Relaxed structures: Cr

Superlattices of Cr and Mn were built with (001) interfaces. Each has n planes of Cr and then n of Mn, and n was varied. Each stands free: its atoms and lattice relaxed, so the two kinds of layer share one in-plane lattice. The two pure crystals are given unstrained, in the same structure.

Cr (Im-3m), relaxed in BEEF-vdW (VASP):
{"group": "Im-3m", "cell": {"a": 2.849}, "sites": [["Cr", "2a", 0, 0, 0]]}

MnCr (Pm-3m), 1 + 1 superlattice, spin-polarized, relaxed in r2SCAN (VASP) (doubtful):
{"group": "Pm-3m", "cell": {"a": 3.049}, "sites": [["Cr", "1b", 0.5, 0.5, 0.5], ["Mn", "1a", 0, 0, 0]]}

MnCr (Pm-3m), 1 + 1 superlattice, spin-polarized, relaxed in PBEsol (VASP):
{"group": "Pm-3m", "cell": {"a": 2.781}, "sites": [["Cr", "1b", 0.5, 0.5, 0.5], ["Mn", "1a", 0, 0, 0]]}

MnCr (Pm-3m), 1 + 1 superlattice, spin-polarized, relaxed in LDA (GPAW):
{"group": "Pm-3m", "cell": {"a": 2.759}, "sites": [["Cr", "1b", 0.5, 0.5, 0.5], ["Mn", "1a", 0, 0, 0]]}

MnCr (Pm-3m), 1 + 1 superlattice, spin-polarized, relaxed in BEEF-vdW (VASP):
{"group": "Pm-3m", "cell": {"a": 2.824}, "sites": [["Cr", "1b", 0.5, 0.5, 0.5], ["Mn", "1a", 0, 0, 0]]}

MnCr (P4/nmm), 2 + 2 superlattice, relaxed in r2SCAN (VASP):
{"group": "P4/nmm", "origin": 2, "cell": {"a": 2.787, "c": 5.613}, "sites": [["Cr", "2c", 0.25, 0.25, 0.6327], ["Mn", "2c", 0.25, 0.25, 0.1386]]}

MnCr (P4/nmm), 2 + 2 superlattice, relaxed in PBEsol (VASP):
{"group": "P4/nmm", "origin": 2, "cell": {"a": 2.778, "c": 5.588}, "sites": [["Cr", "2c", 0.25, 0.25, 0.6328], ["Mn", "2c", 0.25, 0.25, 0.1393]]}

MnCr (P4/nmm), 2 + 2 superlattice, relaxed in BEEF-vdW (VASP):
{"group": "P4/nmm", "origin": 2, "cell": {"a": 2.816, "c": 5.664}, "sites": [["Cr", "2c", 0.25, 0.25, 0.6323], ["Mn", "2c", 0.25, 0.25, 0.1388]]}

MnCr (P4/mmm), 3 + 3 superlattice, spin-polarized, relaxed in r2SCAN (VASP) (doubtful):
{"group": "P4/mmm", "cell": {"a": 3.004, "c": 9.277}, "sites": [["Cr", "1b", 0, 0, 0.5], ["Cr", "2h", 0.5, 0.5, 0.3387], ["Mn", "1c", 0.5, 0.5, 0], ["Mn", "2g", 0, 0, 0.178]]}

MnCr (P4/mmm), 3 + 3 superlattice, spin-polarized, relaxed in PBEsol (VASP):
{"group": "P4/mmm", "cell": {"a": 2.793, "c": 8.34}, "sites": [["Cr", "1b", 0, 0, 0.5], ["Cr", "2h", 0.5, 0.5, 0.3319], ["Mn", "1c", 0.5, 0.5, 0], ["Mn", "2g", 0, 0, 0.1679]]}

MnCr (P4/nmm), 4 + 4 superlattice, relaxed in r2SCAN (VASP):
{"group": "P4/nmm", "origin": 2, "cell": {"a": 2.802, "c": 11.111}, "sites": [["Cr", "2c", 0.25, 0.25, 0.4392], ["Cr", "2c", 0.25, 0.25, 0.6941], ["Mn", "2c", 0.25, 0.25, 0.1907], ["Mn", "2c", 0.25, 0.25, 0.9496]]}

MnCr (P4/nmm), 4 + 4 superlattice, relaxed in PBEsol (VASP):
{"group": "P4/nmm", "origin": 2, "cell": {"a": 2.796, "c": 11.049}, "sites": [["Cr", "2c", 0.25, 0.25, 0.4391], ["Cr", "2c", 0.25, 0.25, 0.6947], ["Mn", "2c", 0.25, 0.25, 0.19], ["Mn", "2c", 0.25, 0.25, 0.95]]}

MnCr (P4/nmm), 4 + 4 superlattice, relaxed in BEEF-vdW (VASP):
{"group": "P4/nmm", "origin": 2, "cell": {"a": 2.834, "c": 11.201}, "sites": [["Cr", "2c", 0.25, 0.25, 0.439], ["Cr", "2c", 0.25, 0.25, 0.6944], ["Mn", "2c", 0.25, 0.25, 0.1901], ["Mn", "2c", 0.25, 0.25, 0.9497]]}

Mn (Im-3m), unstable to distortion according to a learned potential, relaxed in r2SCAN (VASP):
{"group": "Im-3m", "cell": {"a": 2.759}, "sites": [["Mn", "2a", 0, 0, 0]]}

Mn (Im-3m), unstable to distortion according to a learned potential, relaxed in BEEF-vdW (VASP):
{"group": "Im-3m", "cell": {"a": 2.787}, "sites": [["Mn", "2a", 0, 0, 0]]}
